Relaxed structures: Mg3ZnO4

In strained Mg3ZnO4, one Zn atom in 4 was replaced by Li, Al or In. All runs used one cell of 32 atoms, in which the atoms and the lattice normal to the strained plane relaxed.

Li substituting for Zn in Mg3ZnO4 (Pmm2), under +0.75% of biaxial strain in the (010) plane ({0001} on the underlying hexagonal axes), 1 in 4, spin-polarized, relaxed in PBEsol (VASP):
{"group": "Fmm2", "cell": {"a": 8.337, "b": 14.071, "c": 12.139}, "sites": [["Li", "4a", 0, 0, 0.4553], ["Mg", "8b", 0.25, 0.25, 0.2913], ["Mg", "8c", 0, 0.124, 0.2097], ["Mg", "8c", 0, 0.1249, 0.7086], ["Mg", "8d", 0.2456, 0, 0.2934], ["Mg", "16e", 0.2464, 0.1234, 0.541], ["O", "4a", 0, 0, 0.2888], ["O", "4a", 0, 0, 0.7895], ["O", "8b", 0.25, 0.25, 0.4585], ["O", "8c", 0, 0.1268, 0.0416], ["O", "8c", 0, 0.1271, 0.5422], ["O", "8c", 0, 0.2499, 0.7923], ["O", "8d", 0.2411, 0, 0.9591], ["O", "16e", 0.2499, 0.1254, 0.7087], ["Zn", "4a", 0, 0, 0.9567], ["Zn", "8c", 0, 0.2488, 0.4587]]}

Al substituting for Zn in Mg3ZnO4 (Pmm2), under +0.75% of biaxial strain in the (010) plane ({0001} on the underlying hexagonal axes), 1 in 4, relaxed in PBEsol (VASP):
{"group": "Fmm2", "cell": {"a": 8.418, "b": 14.071, "c": 12.139}, "sites": [["Al", "4a", 0, 0, 0.4586], ["Mg", "8b", 0.25, 0.25, 0.2913], ["Mg", "8c", 0, 0.1241, 0.2103], ["Mg", "8c", 0, 0.1242, 0.708], ["Mg", "8d", 0.2473, 0, 0.7925], ["Mg", "16e", 0.2479, 0.1249, 0.0412], ["O", "4a", 0, 0, 0.3039], ["O", "4a", 0, 0, 0.7935], ["O", "8b", 0.25, 0.25, 0.4594], ["O", "8c", 0, 0.1134, 0.5382], ["O", "8c", 0, 0.1216, 0.0427], ["O", "8c", 0, 0.2498, 0.7876], ["O", "8d", 0.2289, 0, 0.4578], ["O", "16e", 0.2499, 0.1237, 0.2083], ["Zn", "4a", 0, 0, 0.9581], ["Zn", "8c", 0, 0.25, 0.9562]]}

In substituting for Zn in Mg3ZnO4 (Pmm2), under +0.75% of biaxial strain in the (010) plane ({0001} on the underlying hexagonal axes), 1 in 4, relaxed in PBEsol (VASP):
{"group": "Fmm2", "cell": {"a": 8.585, "b": 14.071, "c": 12.139}, "sites": [["In", "4a", 0, 0, 0.0412], ["Mg", "8b", 0.25, 0.25, 0.2072], ["Mg", "8c", 0, 0.1266, 0.2916], ["Mg", "8c", 0, 0.1267, 0.7887], ["Mg", "8d", 0.2448, 0, 0.7122], ["Mg", "16e", 0.2447, 0.1281, 0.4572], ["O", "4a", 0, 0, 0.2167], ["O", "4a", 0, 0, 0.7113], ["O", "8b", 0.25, 0.25, 0.0421], ["O", "8c", 0, 0.1251, 0.4571], ["O", "8c", 0, 0.1308, 0.9533], ["O", "8c", 0, 0.2496, 0.2096], ["O", "8d", 0.2466, 0, 0.5421], ["O", "16e", 0.2498, 0.1257, 0.2909], ["Zn", "4a", 0, 0, 0.5423], ["Zn", "8c", 0, 0.2484, 0.5441]]}
